Relaxed structures: CuP2

In CuP2, one Cu atom in 8 was replaced by Zn, Ag or Hg. All runs used one cell of 24 atoms, in which the atoms and the lattice relaxed.

CuP2 (P21/c), relaxed in PBEsol:
{"group": "P2_1/c", "cell": {"a": 5.74, "b": 4.763, "c": 7.426, "beta": 112.83}, "sites": [["Cu", "4e", 0.1452, 0.5345, 0.418], ["P", "4e", 0.2424, 0.2234, 0.6966], ["P", "4e", 0.4047, 0.6189, 0.0788]]}

Zn substituting for Cu in CuP2 (P21/c), 1 in 8, relaxed in PBEsol:
24
Lattice="-2.88 -0.0141 6.8364 5.8001 4.8296 0.0089 -5.7415 4.759 -0.0037" pbc="T T T"
P -3.611 2.99 0.52
P 2.093 2.991 0.556
Zn -1.078 4.94 0.599
Cu 4.721 4.962 0.565
P 0.821 1.336 1.333
P 0.903 6.182 1.334
P -2.272 3.658 2.145
P 3.514 3.733 2.075
Cu -0.334 2.554 2.892
P -3.521 5.36 2.888
P 2.241 5.356 2.878
Cu -0.328 7.368 2.863
P -5.057 4.18 3.937
Cu -2.489 2.126 3.978
P 0.684 4.237 3.965
Cu -2.476 7.013 3.97
P -6.33 5.807 4.738
P -0.581 5.88 4.766
P -3.651 3.4 5.46
P -3.636 8.261 5.503
Cu -7.534 4.629 6.277
Cu -1.792 4.657 6.299
P 0.833 6.618 6.307
P -4.981 6.657 6.252

Ag substituting for Cu in CuP2 (P21/c), 1 in 8, relaxed in PBEsol:
24
Lattice="-2.907 -0.0159 6.8891 5.8199 4.831 -0.0067 -5.7608 4.7591 0.0098" pbc="T T T"
P 2.109 3.001 0.528
Cu 4.731 4.984 0.543
P -3.639 2.96 0.557
Ag -1.06 4.923 0.71
P 0.836 1.348 1.34
P 0.957 6.169 1.367
P 3.528 3.724 2.054
P -2.383 3.615 2.22
Cu -0.351 2.613 2.848
P 2.283 5.346 2.898
P -3.572 5.351 2.919
Cu -0.325 7.368 2.875
Cu -2.491 2.136 4.001
P -5.12 4.204 3.99
P 0.698 4.248 3.968
Cu -2.49 6.996 3.996
P -6.385 5.82 4.827
P -0.569 5.882 4.792
P -3.691 3.393 5.471
P -3.684 8.254 5.515
Cu -1.779 4.65 6.288
P 0.822 6.647 6.328
P -5.012 6.658 6.309
Cu -7.589 4.601 6.359

Hg substituting for Cu in CuP2 (P21/c), 1 in 8, relaxed in PBEsol:
24
Lattice="-2.9185 -0.0448 6.8592 5.9245 4.9324 0.0074 -5.7597 4.7347 -0.0005" pbc="T T T"
P -3.579 2.983 0.516
Cu 4.822 5.022 0.54
P 2.117 3.062 0.553
Hg -1.069 5.058 0.791
P 0.831 1.365 1.323
P 1.1 6.31 1.36
P 3.603 3.771 2.038
P -2.365 3.571 2.252
Cu -0.324 2.574 2.914
P -3.556 5.354 2.914
P 2.367 5.386 2.892
Cu -0.248 7.439 2.875
P 0.749 4.289 3.943
Cu -2.492 2.035 3.984
P -5.084 4.153 3.958
Cu -2.423 6.998 3.956
P -6.369 5.76 4.775
P -0.499 5.935 4.781
P -3.631 3.347 5.437
P -3.592 8.291 5.472
P -5.03 6.736 6.199
Cu -7.591 4.588 6.314
Cu -1.734 4.746 6.312
P 0.954 6.693 6.294
